Relaxed structures: Ge5STe4

Hydrostatic pressure was applied to Ge5STe4. The atoms and the lattice relaxed at each pressure.

Ge5STe4 (I4/mmm), at 1 GPa, relaxed in PBE (Quantum ESPRESSO):
{"group": "I4/mmm", "cell": {"a": 4.164, "c": 29.333}, "sites": [["Ge", "2a", 0, 0, 0], ["Ge", "4e", 0, 0, 0.2023], ["Ge", "4e", 0, 0, 0.4093], ["S", "2b", 0, 0, 0.5], ["Te", "4e", 0, 0, 0.099], ["Te", "4e", 0, 0, 0.3022]]}

Ge5STe4 (I4/mmm), at 2 GPa, relaxed in PBE (Quantum ESPRESSO):
{"group": "I4/mmm", "cell": {"a": 4.138, "c": 29.157}, "sites": [["Ge", "2a", 0, 0, 0], ["Ge", "4e", 0, 0, 0.2022], ["Ge", "4e", 0, 0, 0.4092], ["S", "2b", 0, 0, 0.5], ["Te", "4e", 0, 0, 0.0992], ["Te", "4e", 0, 0, 0.3023]]}

Ge5STe4 (I4/mmm), at 4 GPa, relaxed in PBE (Quantum ESPRESSO):
{"group": "I4/mmm", "cell": {"a": 4.094, "c": 28.84}, "sites": [["Ge", "2a", 0, 0, 0], ["Ge", "4e", 0, 0, 0.2022], ["Ge", "4e", 0, 0, 0.409], ["S", "2b", 0, 0, 0.5], ["Te", "4e", 0, 0, 0.0994], ["Te", "4e", 0, 0, 0.3027]]}
